Relaxed structures: InGaSTe

A second layer was laid on a sheet of InGaSTe, in different stackings. The atoms and the in-plane lattice relaxed, and the threefold axis kept the layers from sliding.

A sheet of InGaSTe, relaxed in PBE+D3(BJ):
4
Lattice="-1.9928 3.4517 0 -1.9928 -3.4517 0 0 0 18.218" pbc="T T F"
S -1.993 1.151 6.633
In 0 0 7.756
Ga 0 0 10.381
Te -1.993 1.151 11.71

A sheet of InGaSTe, two layers, parallel, S over Ga, relaxed in PBE+D3(BJ):
8
Lattice="-1.994 3.4538 0 -1.994 -3.4538 0 0 0 26.0826" pbc="T T F"
S 0 0 6.44
In -1.994 -1.151 7.559
Ga -1.994 -1.151 10.184
Te 0 0 11.507
S -1.994 -1.151 14.577
In -1.994 1.151 15.695
Ga -1.994 1.151 18.319
Te -1.994 -1.151 19.646

A sheet of InGaSTe, two layers, turned 180°, S over Ga, relaxed in PBE+D3(BJ):
8
Lattice="-1.9938 3.4534 0 -1.9938 -3.4534 0 0 0 26.0826" pbc="T T F"
S 0 0 6.405
In -1.994 -1.151 7.524
Ga -1.994 -1.151 10.149
Te 0 0 11.471
S -1.994 -1.151 14.613
In 0 0 15.729
Ga 0 0 18.354
Te -1.994 -1.151 19.681

A sheet of InGaSTe, two layers, turned 180°, S over Te, relaxed in PBE+D3(BJ):
8
Lattice="-1.9913 3.449 0 -1.9913 -3.449 0 0 0 26.7826" pbc="T T F"
S 0 0 6.402
In -1.991 -1.15 7.525
Ga -1.991 -1.15 10.149
Te 0 0 11.479
S 0 0 15.308
In -1.991 1.15 16.43
Ga -1.991 1.15 19.053
Te 0 0 20.382

A sheet of InGaSTe, two layers, turned 180°, S over a hollow, relaxed in PBE+D3(BJ):
8
Lattice="-1.9959 3.4569 0 -1.9959 -3.4569 0 0 0 26.0826" pbc="T T F"
S 0 0 6.465
In -1.996 -1.152 7.583
Ga -1.996 -1.152 10.209
Te 0 0 11.527
S -1.996 1.152 14.555
In -1.996 -1.152 15.671
Ga -1.996 -1.152 18.296
Te -1.996 1.152 19.621
